Relaxed structures: Mn2Co3Al

Biaxial strain was applied to Mn2Co3Al in the (100) plane. Positive strain is tensile. Indices refer to the conventional cell of the ordered crystal (Cmmm). On the cubic axes of the simpler crystal in which Al and Mn aren't told apart, (100) is of the type {110}. The atoms and the rest of the lattice relaxed, so that the only stress is the imposed one.

Mn2Co3Al (Cmmm), spin-polarized, relaxed in HSEsol (doubtful):
{"group": "Cmmm", "cell": {"a": 4.081, "b": 12.175, "c": 2.974}, "sites": [["Al", "2a", 0, 0, 0], ["Co", "2c", 0, 0.5, 0.5], ["Co", "4j", 0, 0.1623, 0.5], ["Mn", "4i", 0, 0.3307, 0]]}

Mn2Co3Al (Cmmm), spin-polarized, relaxed in HSE06 (doubtful):
{"group": "Cmmm", "cell": {"a": 4.262, "b": 12.653, "c": 2.978}, "sites": [["Al", "2a", 0, 0, 0], ["Co", "2c", 0, 0.5, 0.5], ["Co", "4j", 0, 0.1603, 0.5], ["Mn", "4i", 0, 0.3246, 0]]}

Mn2Co3Al (Cmmm), +0.75% biaxial strain in the (100) plane, spin-polarized, relaxed in r2SCAN:
{"group": "Cmmm", "cell": {"a": 3.977, "b": 12.082, "c": 2.877}, "sites": [["Al", "2a", 0, 0, 0], ["Co", "2c", 0, 0.5, 0.5], ["Co", "4j", 0, 0.1685, 0.5], ["Mn", "4i", 0, 0.3348, 0]]}

Mn2Co3Al (Cmmm), +0.75% biaxial strain in the (100) plane, spin-polarized, relaxed in PBEsol:
{"group": "Cmmm", "cell": {"a": 3.933, "b": 11.954, "c": 2.865}, "sites": [["Al", "2a", 0, 0, 0], ["Co", "2c", 0, 0.5, 0.5], ["Co", "4j", 0, 0.1702, 0.5], ["Mn", "4i", 0, 0.3351, 0]]}

Mn2Co3Al (Cmmm), +0.75% biaxial strain in the (100) plane, spin-polarized, relaxed in r2SCAN+rVV10:
{"group": "Cmmm", "cell": {"a": 3.965, "b": 12.047, "c": 2.869}, "sites": [["Al", "2a", 0, 0, 0], ["Co", "2c", 0, 0.5, 0.5], ["Co", "4j", 0, 0.1686, 0.5], ["Mn", "4i", 0, 0.3348, 0]]}

Mn2Co3Al (Cmmm), +0.75% biaxial strain in the (100) plane, spin-polarized, relaxed in HSE06 (doubtful):
{"group": "Cmmm", "cell": {"a": 4.204, "b": 12.78, "c": 3.018}, "sites": [["Al", "2a", 0, 0, 0], ["Co", "2c", 0, 0.5, 0.5], ["Co", "4j", 0, 0.1614, 0.5], ["Mn", "4i", 0, 0.3252, 0]]}

Mn2Co3Al (Cmmm), +1.5% biaxial strain in the (100) plane, spin-polarized, relaxed in r2SCAN:
{"group": "Cmmm", "cell": {"a": 3.961, "b": 12.172, "c": 2.898}, "sites": [["Al", "2a", 0, 0, 0], ["Co", "2c", 0, 0.5, 0.5], ["Co", "4j", 0, 0.1685, 0.5], ["Mn", "4i", 0, 0.3347, 0]]}

Mn2Co3Al (Cmmm), +1.5% biaxial strain in the (100) plane, spin-polarized, relaxed in PBEsol:
{"group": "Cmmm", "cell": {"a": 3.914, "b": 12.043, "c": 2.887}, "sites": [["Al", "2a", 0, 0, 0], ["Co", "2c", 0, 0.5, 0.5], ["Co", "4j", 0, 0.1703, 0.5], ["Mn", "4i", 0, 0.3352, 0]]}

Mn2Co3Al (Cmmm), +1.5% biaxial strain in the (100) plane, spin-polarized, relaxed in r2SCAN+rVV10:
{"group": "Cmmm", "cell": {"a": 3.949, "b": 12.136, "c": 2.89}, "sites": [["Al", "2a", 0, 0, 0], ["Co", "2c", 0, 0.5, 0.5], ["Co", "4j", 0, 0.1686, 0.5], ["Mn", "4i", 0, 0.3348, 0]]}

Mn2Co3Al (Cmmm), +1.5% biaxial strain in the (100) plane, spin-polarized, relaxed in HSE06 (doubtful):
{"group": "Cmmm", "cell": {"a": 4.186, "b": 12.876, "c": 3.041}, "sites": [["Al", "2a", 0, 0, 0], ["Co", "2c", 0, 0.5, 0.5], ["Co", "4j", 0, 0.1616, 0.5], ["Mn", "4i", 0, 0.325, 0]]}

Mn2Co3Al (Cmmm), +2.25% biaxial strain in the (100) plane, spin-polarized, relaxed in r2SCAN:
{"group": "Cmmm", "cell": {"a": 3.946, "b": 12.262, "c": 2.919}, "sites": [["Al", "2a", 0, 0, 0], ["Co", "2c", 0, 0.5, 0.5], ["Co", "4j", 0, 0.1684, 0.5], ["Mn", "4i", 0, 0.3346, 0]]}

Mn2Co3Al (Cmmm), +2.25% biaxial strain in the (100) plane, spin-polarized, relaxed in PBEsol:
{"group": "Cmmm", "cell": {"a": 3.895, "b": 12.132, "c": 2.908}, "sites": [["Al", "2a", 0, 0, 0], ["Co", "2c", 0, 0.5, 0.5], ["Co", "4j", 0, 0.1704, 0.5], ["Mn", "4i", 0, 0.3352, 0]]}

Mn2Co3Al (Cmmm), +2.25% biaxial strain in the (100) plane, spin-polarized, relaxed in r2SCAN+rVV10:
{"group": "Cmmm", "cell": {"a": 3.933, "b": 12.226, "c": 2.911}, "sites": [["Al", "2a", 0, 0, 0], ["Co", "2c", 0, 0.5, 0.5], ["Co", "4j", 0, 0.1686, 0.5], ["Mn", "4i", 0, 0.3347, 0]]}

Mn2Co3Al (Cmmm), +2.25% biaxial strain in the (100) plane, spin-polarized, relaxed in HSEsol (doubtful):
{"group": "Cmmm", "cell": {"a": 4.014, "b": 12.332, "c": 3.049}, "sites": [["Al", "2a", 0, 0, 0], ["Co", "2c", 0, 0.5, 0.5], ["Co", "4j", 0, 0.1624, 0.5], ["Mn", "4i", 0, 0.3316, 0]]}

Mn2Co3Al (Cmmm), +2.25% biaxial strain in the (100) plane, spin-polarized, relaxed in HSE06 (doubtful):
{"group": "Cmmm", "cell": {"a": 4.164, "b": 12.971, "c": 3.063}, "sites": [["Al", "2a", 0, 0, 0], ["Co", "2c", 0, 0.5, 0.5], ["Co", "4j", 0, 0.1622, 0.5], ["Mn", "4i", 0, 0.3249, 0]]}

Mn2Co3Al (Cmmm), +2.25% biaxial strain in the (100) plane, other dimensions held, spin-polarized, relaxed in r2SCAN:
{"group": "Cmmm", "cell": {"a": 3.993, "b": 12.262, "c": 2.919}, "sites": [["Al", "2a", 0, 0, 0], ["Co", "2c", 0, 0.5, 0.5], ["Co", "4j", 0, 0.1682, 0.5], ["Mn", "4i", 0, 0.3344, 0]]}

Mn2Co3Al (Cmmm), +2.25% biaxial strain in the (100) plane, other dimensions held, spin-polarized, relaxed in PBEsol:
{"group": "Cmmm", "cell": {"a": 3.952, "b": 12.132, "c": 2.908}, "sites": [["Al", "2a", 0, 0, 0], ["Co", "2c", 0, 0.5, 0.5], ["Co", "4j", 0, 0.1704, 0.5], ["Mn", "4i", 0, 0.3351, 0]]}

Mn2Co3Al (Cmmm), +2.25% biaxial strain in the (100) plane, other dimensions held, spin-polarized, relaxed in r2SCAN+rVV10:
{"group": "Cmmm", "cell": {"a": 3.981, "b": 12.226, "c": 2.911}, "sites": [["Al", "2a", 0, 0, 0], ["Co", "2c", 0, 0.5, 0.5], ["Co", "4j", 0, 0.1684, 0.5], ["Mn", "4i", 0, 0.3345, 0]]}
